Relaxed structures: Ti2Fe3Ge2

One point defect at a time was put into Ti2Fe3Ge2: Ge vacancy (11-fold site); Ge interstitial. The perfect cell has 28 atoms. Its lattice was held, and the atoms relaxed.

Ti2Fe3Ge2 (R3m), spin-polarized, relaxed in PBEsol:
{"group": "R3m", "cell": {"a": 4.034, "c": 19.36}, "sites": [["Fe", "3a", 0, 0, 0.1244], ["Fe", "3a", 0, 0, 0.6152], ["Fe", "3a", 0, 0, 0.8699], ["Ge", "3a", 0, 0, 0.2507], ["Ge", "3a", 0, 0, 0.741], ["Ti", "3a", 0, 0, 0.4858], ["Ti", "3a", 0, 0, 0]]}

A neutral Ge vacancy (11-fold site) in Ti2Fe3Ge2 (R3m), 28-atom cell, spin-polarized, relaxed in PBEsol:
{"group": "R3m", "cell": {"a": 8.067, "c": 19.36}, "sites": [["Fe", "3a", 0, 0, 0.1349], ["Fe", "3a", 0, 0, 0.6172], ["Fe", "3a", 0, 0, 0.8726], ["Fe", "9b", 0.0002, 0.5001, 0.6134], ["Fe", "9b", 0.0189, 0.5095, 0.1262], ["Fe", "9b", 0.0225, 0.5112, 0.8682], ["Ge", "3a", 0, 0, 0.2644], ["Ge", "9b", 0.0009, 0.5004, 0.2521], ["Ge", "9b", 0.1695, 0.3391, 0.0727], ["Ti", "3a", 0, 0, 0.0013], ["Ti", "3a", 0, 0, 0.4929], ["Ti", "9b", 0.0355, 0.5177, 0.4739], ["Ti", "9b", 0.1734, 0.3468, 0.3347]]}

A neutral Ge interstitial in Ti2Fe3Ge2 (R3m), 28-atom cell, spin-polarized, relaxed in PBEsol:
{"group": "R3m", "cell": {"a": 8.067, "c": 19.36}, "sites": [["Fe", "3a", 0, 0, 0.1216], ["Fe", "3a", 0, 0, 0.3742], ["Fe", "3a", 0, 0, 0.6258], ["Fe", "9b", 0.0185, 0.5093, 0.6258], ["Fe", "9b", 0.1698, 0.3396, 0.4534], ["Fe", "9b", 0.1699, 0.3398, 0.7055], ["Ge", "3a", 0, 0, 0.0055], ["Ge", "3a", 0, 0, 0.2495], ["Ge", "3a", 0, 0, 0.7468], ["Ge", "9b", 0.0228, 0.5114, 0.2436], ["Ge", "9b", 0.1715, 0.3429, 0.0884], ["Ti", "3a", 0, 0, 0.5004], ["Ti", "3a", 0, 0, 0.879], ["Ti", "9b", 0.0018, 0.5009, 0.9927], ["Ti", "9b", 0.1763, 0.3526, 0.8343]]}
